Relaxed structures: NaAg3TiS4

In NaAg3TiS4, every Ag atom was replaced by Li, K or Au. Each began in the structure of NaAg3TiS4, and the atoms and the lattice relaxed within its symmetry.

NaAg3TiS4 (P-43m), relaxed in LAK (VASP):
{"group": "P-43m", "cell": {"a": 6.139}, "sites": [["Ag", "3c", 0, 0.5, 0.5], ["Na", "1a", 0, 0, 0], ["S", "4e", 0.2799, 0.2799, 0.2799], ["Ti", "1b", 0.5, 0.5, 0.5]]}

NaLi3TiS4 (P-43m), relaxed in LAK (VASP):
{"group": "P-43m", "cell": {"a": 5.92}, "sites": [["Li", "3c", 0, 0.5, 0.5], ["Na", "1a", 0, 0, 0], ["S", "4e", 0.279, 0.279, 0.279], ["Ti", "1b", 0.5, 0.5, 0.5]]}

NaK3TiS4 (P-43m), unstable to distortion according to a learned potential, relaxed in PBEsol (our DFT code):
{"group": "P-43m", "cell": {"a": 7.306}, "sites": [["K", "3c", 0, 0.5, 0.5], ["Na", "1a", 0, 0, 0], ["S", "4e", 0.3198, 0.3198, 0.3198], ["Ti", "1b", 0.5, 0.5, 0.5]]}

NaK3TiS4 (P-43m), unstable to distortion according to a learned potential, relaxed in LAK (VASP):
{"group": "P-43m", "cell": {"a": 7.407}, "sites": [["K", "3c", 0, 0.5, 0.5], ["Na", "1a", 0, 0, 0], ["S", "4e", 0.3202, 0.3202, 0.3202], ["Ti", "1b", 0.5, 0.5, 0.5]]}

NaAu3TiS4 (P-43m), unstable to distortion according to a learned potential, relaxed in PBEsol (our DFT code):
{"group": "P-43m", "cell": {"a": 5.885}, "sites": [["Au", "3c", 0, 0.5, 0.5], ["Na", "1a", 0, 0, 0], ["S", "4e", 0.2729, 0.2729, 0.2729], ["Ti", "1b", 0.5, 0.5, 0.5]]}

NaAu3TiS4 (P-43m), unstable to distortion according to a learned potential, relaxed in LAK (VASP):
{"group": "P-43m", "cell": {"a": 6.039}, "sites": [["Au", "3c", 0, 0.5, 0.5], ["Na", "1a", 0, 0, 0], ["S", "4e", 0.2753, 0.2753, 0.2753], ["Ti", "1b", 0.5, 0.5, 0.5]]}

NaK3TiS4 (P-43m), held on the lattice of NaAg3TiS4, relaxed in r2SCAN (our DFT code):
{"group": "P-43m", "cell": {"a": 6.024}, "sites": [["K", "3c", 0, 0.5, 0.5], ["Na", "1a", 0, 0, 0], ["S", "4e", 0.2741, 0.2741, 0.2741], ["Ti", "1b", 0.5, 0.5, 0.5]]}

NaK3TiS4 (P-43m), held on the lattice of NaAg3TiS4, relaxed in PBEsol (our DFT code):
{"group": "P-43m", "cell": {"a": 5.934}, "sites": [["K", "3c", 0, 0.5, 0.5], ["Na", "1a", 0, 0, 0], ["S", "4e", 0.2713, 0.2713, 0.2713], ["Ti", "1b", 0.5, 0.5, 0.5]]}

NaK3TiS4 (P-43m), held on the lattice of NaAg3TiS4, relaxed in LAK (VASP):
{"group": "P-43m", "cell": {"a": 6.138}, "sites": [["K", "3c", 0, 0.5, 0.5], ["Na", "1a", 0, 0, 0], ["S", "4e", 0.2769, 0.2769, 0.2769], ["Ti", "1b", 0.5, 0.5, 0.5]]}
